Relaxed structures: IrAgCdSn

Biaxial strain was applied to IrAgCdSn in the (100) plane. Positive strain is tensile. Indices refer to the conventional cell of the ordered crystal (P21). The atoms and the rest of the lattice relaxed, so that the only stress is the imposed one.

IrAgCdSn (P21), -1.6% biaxial strain in the (100) plane, relaxed in PBE (VASP):
{"group": "P2_1", "cell": {"a": 5.275, "b": 5.292, "c": 5.454, "beta": 96.89}, "sites": [["Ag", "2a", 0.493, 0.944, 0.5354], ["Cd", "2a", 0.0361, 0.2246, 0.6163], ["Ir", "2a", 0.1797, 0.1545, 0.1267], ["Sn", "2a", 0.3271, 0.6768, 0.9807]]}

IrAgCdSn (P21), -0.8% biaxial strain in the (100) plane, relaxed in PBE (VASP):
{"group": "P2_1", "cell": {"a": 5.245, "b": 5.335, "c": 5.498, "beta": 97.35}, "sites": [["Ag", "2a", 0.4967, 0.9447, 0.5353], ["Cd", "2a", 0.0361, 0.2237, 0.6176], ["Ir", "2a", 0.1791, 0.1514, 0.1283], ["Sn", "2a", 0.3287, 0.6802, 0.9805]]}

IrAgCdSn (P21), +0.8% biaxial strain in the (100) plane, relaxed in PBE (VASP):
{"group": "P2_1", "cell": {"a": 5.194, "b": 5.421, "c": 5.587, "beta": 98.32}, "sites": [["Ag", "2a", 0.4976, 0.4443, 0.4626], ["Cd", "2a", 0.0368, 0.2235, 0.6206], ["Ir", "2a", 0.178, 0.1427, 0.1311], ["Sn", "2a", 0.3317, 0.6895, 0.9771]]}

IrAgCdSn (P21), +1.6% biaxial strain in the (100) plane, relaxed in PBE (VASP):
{"group": "P2_1", "cell": {"a": 5.17, "b": 5.464, "c": 5.631, "beta": 98.86}, "sites": [["Ag", "2a", 0.4952, 0.4432, 0.4616], ["Cd", "2a", 0.0373, 0.2236, 0.6225], ["Ir", "2a", 0.1775, 0.1381, 0.1323], ["Sn", "2a", 0.3333, 0.6951, 0.974]]}

IrAgCdSn (P21), +1.6% biaxial strain in the (100) plane, other dimensions held, relaxed in PBE (VASP):
{"group": "P2_1", "cell": {"a": 5.22, "b": 5.464, "c": 5.631, "beta": 97.95}, "sites": [["Ag", "2a", 0.4978, 0.4432, 0.4615], ["Cd", "2a", 0.0386, 0.2249, 0.6223], ["Ir", "2a", 0.1791, 0.1399, 0.1322], ["Sn", "2a", 0.33, 0.692, 0.9739]]}
